Relaxed structures: Rb2TeCl6

Biaxial strain was applied to Rb2TeCl6 in the (001) plane. Positive strain is tensile. The atoms and the rest of the lattice relaxed, so that the only stress is the imposed one.

Rb2TeCl6 (Fm-3m), relaxed in PBE (VASP):
{"group": "Fm-3m", "cell": {"a": 10.544}, "sites": [["Cl", "24e", 0, 0, 0.2432], ["Rb", "8c", 0.25, 0.25, 0.25], ["Te", "4a", 0, 0, 0]]}

Rb2TeCl6 (Fm-3m), relaxed in LDA (GPAW):
{"group": "Fm-3m", "cell": {"a": 9.839}, "sites": [["Cl", "24e", 0, 0, 0.2554], ["Rb", "8c", 0.25, 0.25, 0.25], ["Te", "4a", 0, 0, 0]]}

Rb2TeCl6 (Fm-3m), relaxed in AM05 (SIESTA):
{"group": "Fm-3m", "cell": {"a": 10.514}, "sites": [["Cl", "24e", 0, 0, 0.2454], ["Rb", "8c", 0.25, 0.25, 0.25], ["Te", "4a", 0, 0, 0]]}

Rb2TeCl6 (Fm-3m), -1.2% biaxial strain in the (001) plane, relaxed in PBE (VASP):
{"group": "I4/mmm", "cell": {"a": 7.366, "c": 10.659}, "sites": [["Cl", "4e", 0, 0, 0.241], ["Cl", "8h", 0.2458, 0.2458, 0], ["Rb", "4d", 0, 0.5, 0.25], ["Te", "2a", 0, 0, 0]]}

Rb2TeCl6 (Fm-3m), -1.2% biaxial strain in the (001) plane, relaxed in LDA (GPAW):
{"group": "I4/mmm", "cell": {"a": 6.872, "c": 9.961}, "sites": [["Cl", "4e", 0, 0, 0.2526], ["Cl", "8h", 0.2421, 0.2421, 0.5], ["Rb", "4d", 0, 0.5, 0.25], ["Te", "2a", 0, 0, 0]]}

Rb2TeCl6 (Fm-3m), -1.2% biaxial strain in the (001) plane, relaxed in AM05 (SIESTA):
{"group": "I4/mmm", "cell": {"a": 7.347, "c": 10.617}, "sites": [["Cl", "4e", 0, 0, 0.2433], ["Cl", "8h", 0.2479, 0.2479, 0], ["Rb", "4d", 0, 0.5, 0.25], ["Te", "2a", 0, 0, 0]]}

Rb2TeCl6 (Fm-3m), -2.4% biaxial strain in the (001) plane, relaxed in PBE (VASP):
{"group": "I4/mmm", "cell": {"a": 7.277, "c": 10.772}, "sites": [["Cl", "4e", 0, 0, 0.2388], ["Cl", "8h", 0.2484, 0.2484, 0], ["Rb", "4d", 0, 0.5, 0.25], ["Te", "2a", 0, 0, 0]]}

Rb2TeCl6 (Fm-3m), -2.4% biaxial strain in the (001) plane, relaxed in LDA (GPAW):
{"group": "I4/mmm", "cell": {"a": 6.789, "c": 10.077}, "sites": [["Cl", "4e", 0, 0, 0.2501], ["Cl", "8h", 0.2397, 0.2397, 0.5], ["Rb", "4d", 0, 0.5, 0.25], ["Te", "2a", 0, 0, 0]]}

Rb2TeCl6 (Fm-3m), -2.4% biaxial strain in the (001) plane, relaxed in AM05 (SIESTA):
{"group": "I4/mmm", "cell": {"a": 7.258, "c": 10.723}, "sites": [["Cl", "4e", 0, 0, 0.2412], ["Cl", "8h", 0.2494, 0.2494, 0.5], ["Rb", "4d", 0, 0.5, 0.25], ["Te", "2a", 0, 0, 0]]}

Rb2TeCl6 (Fm-3m), -3.6% biaxial strain in the (001) plane, relaxed in PBE (VASP):
{"group": "I4/mmm", "cell": {"a": 7.187, "c": 10.884}, "sites": [["Cl", "4e", 0, 0, 0.2367], ["Cl", "8h", 0.249, 0.249, 0.5], ["Rb", "4d", 0, 0.5, 0.25], ["Te", "2a", 0, 0, 0]]}

Rb2TeCl6 (Fm-3m), -3.6% biaxial strain in the (001) plane, relaxed in LDA (GPAW):
{"group": "I4/mmm", "cell": {"a": 6.705, "c": 10.189}, "sites": [["Cl", "4e", 0, 0, 0.2479], ["Cl", "8h", 0.2373, 0.2373, 0.5], ["Rb", "4d", 0, 0.5, 0.25], ["Te", "2a", 0, 0, 0]]}

Rb2TeCl6 (Fm-3m), -3.6% biaxial strain in the (001) plane, relaxed in AM05 (SIESTA):
{"group": "I4/mmm", "cell": {"a": 7.169, "c": 10.826}, "sites": [["Cl", "4e", 0, 0, 0.2392], ["Cl", "8h", 0.2468, 0.2468, 0.5], ["Rb", "4d", 0, 0.5, 0.25], ["Te", "2a", 0, 0, 0]]}

Rb2TeCl6 (Fm-3m), -3.6% biaxial strain in the (001) plane, other dimensions held, relaxed in PBE (VASP):
{"group": "I4/mmm", "cell": {"a": 7.187, "c": 10.544}, "sites": [["Cl", "4e", 0, 0, 0.2432], ["Cl", "8h", 0.2491, 0.2491, 0.5], ["Rb", "4d", 0, 0.5, 0.25], ["Te", "2a", 0, 0, 0]]}

Rb2TeCl6 (Fm-3m), -3.6% biaxial strain in the (001) plane, other dimensions held, relaxed in LDA (GPAW):
{"group": "I4/mmm", "cell": {"a": 6.705, "c": 9.837}, "sites": [["Cl", "4e", 0, 0, 0.2547], ["Cl", "8h", 0.2376, 0.2376, 0.5], ["Rb", "4d", 0, 0.5, 0.25], ["Te", "2a", 0, 0, 0]]}

Rb2TeCl6 (Fm-3m), -3.6% biaxial strain in the (001) plane, other dimensions held, relaxed in AM05 (SIESTA):
{"group": "I4/mmm", "cell": {"a": 7.169, "c": 10.517}, "sites": [["Cl", "4e", 0, 0, 0.2453], ["Cl", "8h", 0.2468, 0.2468, 0.5], ["Rb", "4d", 0, 0.5, 0.25], ["Te", "2a", 0, 0, 0]]}
